Relaxed structures: Mn2AsSb

Films of Mn2AsSb with (11-20) faces were cut to different thicknesses. Each has the bulk's composition, and bare surfaces. Indices refer to the conventional cell of the ordered crystal (P-6m2). The in-plane lattice was held at the bulk's, and all atoms relaxed.

Mn2AsSb (P-6m2), spin-polarized, relaxed in r2SCAN:
{"group": "P-6m2", "cell": {"a": 3.925, "c": 5.9}, "sites": [["As", "1f", "2/3", "1/3", 0.5], ["Mn", "2g", 0, 0, 0.265], ["Sb", "1c", "1/3", "2/3", 0]]}

The (11-20) surface of Mn2AsSb (P-6m2), 3.7 Å film, spin-polarized, relaxed in r2SCAN:
8
Lattice="5.9004 0 0 0 6.798 0 0 0 14.8674" pbc="T T F"
Sb 0 1.7 5.94
As 2.95 5.098 6.361
Mn 1.484 0 7.434
Mn 4.416 0 7.434
Mn 1.484 3.399 7.434
Mn 4.416 3.399 7.434
As 2.95 1.699 8.506
Sb 0 5.099 8.927

The (11-20) surface of Mn2AsSb (P-6m2), 3.7 Å film, spin-polarized, relaxed in PBEsol:
8
Lattice="5.577 0 0 0 6.4638 0 0 0 14.8674" pbc="T T F"
Sb 0 1.615 6
As 2.789 4.849 6.33
Mn 1.433 0 7.435
Mn 4.144 0 7.435
Mn 1.433 3.232 7.433
Mn 4.144 3.232 7.433
As 2.789 1.617 8.538
Sb 0 4.847 8.868

The (11-20) surface of Mn2AsSb (P-6m2), 5.6 Å film, spin-polarized, relaxed in r2SCAN:
12
Lattice="5.9004 0 0 0 6.798 0 0 0 16.7348" pbc="T T F"
Sb 0 1.154 6.211
As 2.95 5.549 6.501
Mn 1.537 3.4 6.613
Mn 4.363 3.4 6.613
Mn 1.534 0.061 8.367
Mn 4.366 0.061 8.367
As 2.95 2.163 8.367
Sb 0 4.699 8.367
Mn 1.537 3.4 10.122
Mn 4.363 3.4 10.122
As 2.95 5.549 10.234
Sb 0 1.154 10.524

The (11-20) surface of Mn2AsSb (P-6m2), 5.6 Å film, spin-polarized, relaxed in PBEsol:
12
Lattice="5.577 0 0 0 6.4638 0 0 0 16.7348" pbc="T T F"
Sb 0 1.064 6.274
Mn 1.49 3.229 6.649
Mn 4.087 3.229 6.649
As 2.789 5.316 6.589
Mn 1.467 0.066 8.367
Mn 4.11 0.066 8.367
As 2.789 2.104 8.367
Sb 0 4.407 8.367
Mn 1.49 3.229 10.086
Mn 4.087 3.229 10.086
As 2.789 5.316 10.145
Sb 0 1.064 10.461

The (11-20) surface of Mn2AsSb (P-6m2), 7.5 Å film, spin-polarized, relaxed in r2SCAN:
16
Lattice="5.9004 0 0 0 6.798 0 0 0 18.6022" pbc="T T F"
Sb 0 1.273 6.058
As 2.95 5.442 6.367
Mn 1.525 3.402 6.735
Mn 4.375 3.402 6.735
Mn 1.545 0.027 8.032
Mn 4.355 0.027 8.032
As 2.95 2.198 8.44
Sb 0 4.623 8.549
Sb 0 1.224 10.053
As 2.95 5.597 10.162
Mn 1.545 3.426 10.57
Mn 4.355 3.426 10.57
Mn 1.525 0.003 11.867
Mn 4.375 0.003 11.867
As 2.95 2.043 12.236
Sb 0 4.672 12.544

The (11-20) surface of Mn2AsSb (P-6m2), 7.5 Å film, spin-polarized, relaxed in PBEsol:
16
Lattice="5.577 0 0 0 6.4638 0 0 0 18.6022" pbc="T T F"
Sb 0 1.116 6.178
As 2.789 5.237 6.488
Mn 1.496 3.203 6.777
Mn 4.081 3.203 6.777
Mn 1.483 0.055 8.129
Mn 4.094 0.055 8.129
As 2.789 2.149 8.536
Sb 0 4.372 8.518
Sb 0 1.14 10.084
As 2.789 5.381 10.066
Mn 1.483 3.287 10.473
Mn 4.094 3.287 10.473
Mn 1.496 6.435 11.825
Mn 4.081 6.435 11.825
As 2.789 2.005 12.114
Sb 0 4.348 12.424
